Monoclinic Sc4S3O3 from first principles

Sc4S3O3 was modelled from In2O3 (R-3c) by replacing 50% of the O by S in an ordered pattern, then replacing In by Sc.

Method
We optimised the atoms and lattice with plane-wave LDA in VASP, keeping the symmetry. We then ran G0W0@PBE (VASP) on the result. For comparison we relaxed it with the machine-learned potential SevenNet-0+D3(BJ).

Computing times, on virtual CPUs of a shared server
Method | k-points | One run
LDA (VASP) | 5×5×5 | 5.9 min on 1 CPU
G0W0@PBE (VASP) | 2×2×2 | 13 min on 16 CPUs
SevenNet-0+D3(BJ) | n/a | under 1 s on 1 CPU
One run is the wall time to compute the 10-atom cell from scratch, at fixed geometry with those k-points, plus any analysis of its bands, orbitals and charges, which differs between methods.

The G0W0@PBE k-mesh misses a band edge, which was reached by a step of 0.11 eV along the LDA bands. The formation energy's elemental references include the S8 molecule. In LDA, the conduction edge lies off the points of symmetry and was only roughly located, which at times puts the electron mass 10% or more off.

Structure
The crystal is monoclinic (C2). Its primitive cell in fractional coordinates:
a, b, c = 6.292, 6.641, 6.292 Å; α, β, γ = 54.07°, 55.26°, 54.07°
O 0.0677 0.75 0.4323
O 0.5645 0.8905 0.249
O 0.251 0.6095 0.9355
S 0.78 0.4193 0.0359
S 0.4641 0.0807 0.72
S 0.9422 0.25 0.5578
Sc 0.5879 0.6965 0.6357
Sc 0.8643 0.8035 0.9121
Sc 0.2919 0.451 0.3136
Sc 0.1864 0.049 0.2081

Properties
Property | LDA | G0W0@PBE | SevenNet-0+D3(BJ)
Band gap (eV) | 1.93 | 3.78 | n/a
Formation energy (eV/atom) | −2.829 | n/a | −2.706
Volume per atom (Å³) | 16.19 | n/a | 16.78
Harmonic-mean electron mass (m_e) | 1.526 | n/a | n/a
Highest TO phonon at Γ (cm⁻¹) | 617 | n/a | 568

In LDA the gap is indirect; the valence edge is mainly S p; the conduction edge is mainly Sc d.

Stability
At 0 K, LDA finds a vibration that is very soft or unstable, though local-orbital optB88-vdW in the program SIESTA finds no imaginary vibration at the zone centre.